Relaxed structures: MgSnO2

In MgSnO2, every Mg atom was replaced by Cu, Zn or Cd. Each began in the structure of MgSnO2, and the atoms and the lattice relaxed within its symmetry.

ZnSnO2 (P4mm), unstable to distortion according to a learned potential, relaxed in r2SCAN+D3(BJ) (VASP):
{"group": "P4mm", "cell": {"a": 3.831, "c": 4.572}, "sites": [["O", "2c", 0, 0.5, 0.9713], ["Sn", "1a", 0, 0, 0.21], ["Zn", "1b", 0.5, 0.5, 0.8475]]}

CdSnO2 (P4mm), held on the lattice of MgSnO2, relaxed in r2SCAN+D3(BJ) (VASP):
{"group": "P4mm", "cell": {"a": 3.815, "c": 4.735}, "sites": [["Cd", "1b", 0.5, 0.5, 0.7643], ["O", "2c", 0, 0.5, 0.0089], ["Sn", "1a", 0, 0, 0.2179]]}

CdSnO2 (P4mm), held on the lattice of MgSnO2, relaxed in rev-vdW-DF2 (VASP):
{"group": "P4mm", "cell": {"a": 3.868, "c": 4.801}, "sites": [["Cd", "1b", 0.5, 0.5, 0.7723], ["O", "2c", 0, 0.5, 0.0051], ["Sn", "1a", 0, 0, 0.2175]]}
